Relaxed structures: MnPd3

One point defect at a time was put into MnPd3: Mn vacancy; Pd-on-Mn antisite. The perfect cell has 32 atoms. Its lattice was held, and the atoms relaxed.

MnPd3 (Pm-3m), spin-polarized, relaxed in r2SCAN:
{"group": "Pm-3m", "cell": {"a": 3.903}, "sites": [["Mn", "1a", 0, 0, 0], ["Pd", "3c", 0, 0.5, 0.5]]}

A neutral Mn vacancy in MnPd3 (Pm-3m), 32-atom cell, spin-polarized, relaxed in r2SCAN:
{"group": "Pm-3m", "cell": {"a": 7.806}, "sites": [["Mn", "1b", 0.5, 0.5, 0.5], ["Mn", "3c", 0, 0.5, 0.5], ["Mn", "3d", 0, 0, 0.5], ["Pd", "12i", 0, 0.2482, 0.2482], ["Pd", "12j", 0.2494, 0.2494, 0.5]]}

A neutral Mn vacancy in MnPd3 (Pm-3m), 32-atom cell, spin-polarized, relaxed in PBEsol:
{"group": "Pm-3m", "cell": {"a": 7.705}, "sites": [["Mn", "1b", 0.5, 0.5, 0.5], ["Mn", "3c", 0, 0.5, 0.5], ["Mn", "3d", 0, 0, 0.5], ["Pd", "12i", 0, 0.2485, 0.2485], ["Pd", "12j", 0.2494, 0.2494, 0.5]]}

A neutral Pd-on-Mn antisite in MnPd3 (Pm-3m), 32-atom cell, spin-polarized, relaxed in r2SCAN:
{"group": "Pm-3m", "cell": {"a": 7.806}, "sites": [["Mn", "1b", 0.5, 0.5, 0.5], ["Mn", "3c", 0, 0.5, 0.5], ["Mn", "3d", 0, 0, 0.5], ["Pd", "1a", 0, 0, 0], ["Pd", "12i", 0, 0.2505, 0.2505], ["Pd", "12j", 0.2505, 0.2505, 0.5]]}

A neutral Pd-on-Mn antisite in MnPd3 (Pm-3m), 32-atom cell, spin-polarized, relaxed in PBEsol:
{"group": "Pm-3m", "cell": {"a": 7.705}, "sites": [["Mn", "1b", 0.5, 0.5, 0.5], ["Mn", "3c", 0, 0.5, 0.5], ["Mn", "3d", 0, 0, 0.5], ["Pd", "1a", 0, 0, 0], ["Pd", "12i", 0, 0.251, 0.251], ["Pd", "12j", 0.2505, 0.2505, 0.5]]}
